Computed properties of TaNbO4 (I41md)

The starting structure is that of NbO2 (P4_2/mnm), with 1/2 of the Nb replaced by Ta in one ordered arrangement.

How was it computed?
VASP relaxed the cell in PBEsol, with PBE PAW potentials (O, Nb_sv, Ta_pv), a 520 eV cutoff, Gaussian smearing of 0.1 eV. A copy was also relaxed with the machine-learned potential PET-OMat-S.

Computing times, on virtual CPUs of a shared server
Method | k-points | One run
PBEsol (VASP) | 7×7×7 | 2.9 min on 2 CPUs
r2SCAN (VASP) | 7×7×7 | 6.5 min on 4 CPUs
PET-OMat-S | n/a | under 1 s on 1 CPU
One run is the wall time to compute the 12-atom cell from scratch, at fixed geometry with those k-points, plus any analysis of its bands, orbitals and charges, which differs between methods.

A machine-learned potential finds that this structure, once disturbed, distorts and gains at least 9 meV per atom. The density of states is a broadened average over interpolated bands, and can be 20% or more from the value at the Fermi level itself.

What does the calculation predict?
Formation energy (eV/atom): PBEsol gives −2.674
Volume per atom (Å³): PBEsol gives 11.67, PET-OMat-S gives 12.19
Bulk modulus (GPa): PET-OMat-S gives 236
Density of states within 0.4 eV of E_F (states/eV per atom): PBEsol gives 0.44

It has no band gap in PBEsol, and the states at the Fermi level are mainly Nb d and Ta d.

What is known of its stability?
At 0 K, PET-OMat-S finds no imaginary vibration at the zone centre.

Where are the atoms?
data_TaNbO4
_symmetry_space_group_name_H-M 'I41md'
_symmetry_Int_Tables_number 109
_cell_length_a 6.973
_cell_length_b 6.973
_cell_length_c 5.76
_cell_angle_alpha 90
_cell_angle_beta 90
_cell_angle_gamma 90
loop_
_atom_site_label
_atom_site_fract_x
_atom_site_fract_y
_atom_site_fract_z
O1 0.2116 0 0.4959
O2 0.212 0 0.004
Nb1 0 0 0.7494
Ta1 0 0 0.2508